Relaxed structures: SiGe

One point defect at a time was put into SiGe: Si vacancy (site 1 of 4); Si vacancy (site 2 of 4). The perfect cell has 32 atoms. Its lattice was held, and the atoms relaxed.

A neutral Si vacancy (site 1 of 4) in SiGe (P3m1), 32-atom cell, relaxed in PBE (GPAW):
{"group": "P3m1", "cell": {"a": 7.925, "c": 12.981}, "sites": [["Ge", "1a", 0, 0, 0.1553], ["Ge", "1a", 0, 0, 0.3488], ["Ge", "1b", "1/3", "2/3", 0.907], ["Ge", "1c", "2/3", "1/3", 0.6542], ["Ge", "3d", 0.0001, 0.5001, 0.1587], ["Ge", "3d", 0.004, 0.502, 0.3543], ["Ge", "3d", 0.1719, 0.3438, 0.6492], ["Ge", "3d", 0.3323, 0.1661, 0.9041], ["Si", "1b", "1/3", "2/3", 0.0945], ["Si", "1b", "1/3", "2/3", 0.5636], ["Si", "1c", "2/3", "1/3", 0.8431], ["Si", "3d", 0.1684, 0.3368, 0.8405], ["Si", "3d", 0.3313, 0.1656, 0.5941], ["Si", "3d", 0.3317, 0.1658, 0.4135], ["Si", "3d", 0.3333, 0.1666, 0.0934]]}

A neutral Si vacancy (site 2 of 4) in SiGe (P3m1), 32-atom cell, relaxed in PBE (GPAW):
{"group": "P3m1", "cell": {"a": 7.925, "c": 12.981}, "sites": [["Ge", "1a", 0, 0, 0.903], ["Ge", "1b", "1/3", "2/3", 0.6536], ["Ge", "1c", "2/3", "1/3", 0.1547], ["Ge", "1c", "2/3", "1/3", 0.3484], ["Ge", "3d", 0.0001, 0.5, 0.9047], ["Ge", "3d", 0.1614, 0.3228, 0.3535], ["Ge", "3d", 0.165, 0.3299, 0.1568], ["Ge", "3d", 0.3302, 0.1651, 0.6483], ["Si", "1a", 0, 0, 0.0909], ["Si", "1a", 0, 0, 0.4379], ["Si", "1b", "1/3", "2/3", 0.8423], ["Si", "3d", 0.0008, 0.5004, 0.094], ["Si", "3d", 0.0016, 0.5008, 0.5887], ["Si", "3d", 0.002, 0.501, 0.4079], ["Si", "3d", 0.3337, 0.1668, 0.8385]]}
